Crystal record: Hf3ZrO8 (P1)

Hf3ZrO8 was built from HfO2 (Pbca) by relaxing it anew from a structure of space group P21/c, then replacing 25% of the Hf by Zr in an ordered pattern.

How was it computed?
PBEsol: plane-wave DFT (VASP), gave the structure
PBE0@PBE: hybrid DFT (GPAW), at the PBEsol geometry
SevenNet-0: machine-learned potential, relaxed for itself

Computing times, on virtual CPUs of a shared server
Method | k-points | One run
PBEsol (VASP) | 5×5×5 | not given
r2SCAN (VASP) | 5×5×5 | not given
PBE0@PBE (GPAW) | 3×3×3 | 3.8 min on 4 CPUs
SevenNet-0 | n/a | under 1 s on 1 CPU
One run is the wall time to compute the 12-atom cell from scratch, at fixed geometry with those k-points, plus any analysis of its bands, orbitals and charges, which differs between methods.

The PBE0@PBE k-mesh misses a band edge, which was reached by a step of 0.16 eV along the PBEsol bands.

What does the calculation predict?
Property | Method and value
Band gap (eV) | PBEsol gives 3.81, PBE0@PBE gives 6.52
Formation energy (eV/atom) | PBEsol gives −3.658, SevenNet-0 gives −3.540
Volume per atom (Å³) | PBEsol gives 11.37, SevenNet-0 gives 11.77
Bulk modulus (GPa) | SevenNet-0 gives 167

In PBEsol the gap is indirect; the valence edge is mainly O p; the conduction edge is mainly Hf d and Zr d.

What is known of its stability?
At 0 K, SevenNet-0 finds no imaginary vibration at the zone centre.

Where are the atoms?
data_Hf3ZrO8
_symmetry_space_group_name_H-M 'P1'
_symmetry_Int_Tables_number 1
_cell_length_a 5.091
_cell_length_b 5.172
_cell_length_c 5.258
_cell_angle_alpha 89.93
_cell_angle_beta 80.38
_cell_angle_gamma 89.92
loop_
_atom_site_label
_atom_site_fract_x
_atom_site_fract_y
_atom_site_fract_z
O1 0.5506 0.256 0.9824
O2 0.4459 0.7584 0.5187
O3 0.4464 0.7427 0.0212
O4 0.5521 0.2393 0.4799
O5 0.9301 0.6631 0.3381
O6 0.0696 0.1643 0.1587
O7 0.0744 0.3374 0.6583
O8 0.929 0.8407 0.8406
Zr1 0.7235 0.5426 0.7091
Hf1 0.2782 0.042 0.7928
Hf2 0.2772 0.4563 0.2921
Hf3 0.7228 0.9573 0.2083